Relaxed structures: In2AlSb3

Films of In2AlSb3 with (11-20) faces were cut to different thicknesses. Each has the bulk's composition, and bare surfaces. Indices refer to the conventional cell of the ordered crystal (P3m1). On the cubic axes of the simpler crystal in which Al and In aren't told apart, (11-20) is of the type {110}. The in-plane lattice was held at the bulk's, and all atoms relaxed.

The (11-20) surface of In2AlSb3 (P3m1), 4.5 Å film, relaxed in PBEsol (VASP):
12
Lattice="11.0846 0 0 0 7.842 0 0 0 15.2631" pbc="T T F"
Sb 2.53 4.079 6.13
Sb 6.301 6.754 6.114
Sb 10.133 1.543 6.315
Al 0.19 3.727 7.341
In 3.774 6.326 7.292
In 7.555 1.097 7.37
In 7.555 5.018 7.893
Al 0.19 7.648 7.922
In 3.774 2.405 7.971
Sb 10.133 5.464 8.948
Sb 2.53 0.158 9.133
Sb 6.301 2.833 9.149

The (11-20) surface of In2AlSb3 (P3m1), 6.8 Å film, relaxed in PBEsol (VASP):
18
Lattice="11.0846 0 0 0 7.842 0 0 0 17.5263" pbc="T T F"
Sb 2.649 3.846 6.162
Sb 6.52 6.473 6.161
Sb 10.311 1.329 6.354
In 3.805 6.306 6.891
In 7.562 1.114 6.953
Al 0.172 3.715 7.089
Sb 2.547 0.164 8.763
Al 10.933 0.27 8.763
Sb 6.251 2.847 8.763
In 3.379 2.888 8.763
In 7.252 5.521 8.763
Sb 10.132 5.481 8.763
Al 0.172 3.715 10.437
In 7.562 1.114 10.573
In 3.805 6.306 10.636
Sb 10.311 1.329 11.172
Sb 2.649 3.846 11.364
Sb 6.52 6.473 11.365

The (11-20) surface of In2AlSb3 (P3m1), 9.1 Å film, relaxed in PBEsol (VASP):
24
Lattice="11.0846 0 0 0 7.842 0 0 0 19.7894" pbc="T T F"
Sb 2.639 3.869 6.102
Sb 6.484 6.497 6.085
Sb 10.326 1.323 6.368
In 3.827 6.255 7.008
In 7.617 1.026 7.082
Al 0.229 3.664 7.2
In 3.524 2.757 8.559
In 7.323 5.392 8.56
Al 10.988 0.16 8.69
Sb 2.581 0.11 8.858
Sb 6.345 2.756 8.863
Sb 10.166 5.402 8.862
Sb 10.166 1.481 10.927
Sb 2.581 4.031 10.931
Sb 6.345 6.677 10.927
Al 10.988 4.081 11.1
In 7.323 1.471 11.23
In 3.524 6.678 11.23
Al 0.229 7.585 12.589
In 7.617 4.947 12.708
In 3.827 2.334 12.781
Sb 10.326 5.244 13.421
Sb 6.484 2.576 13.704
Sb 2.639 7.79 13.687
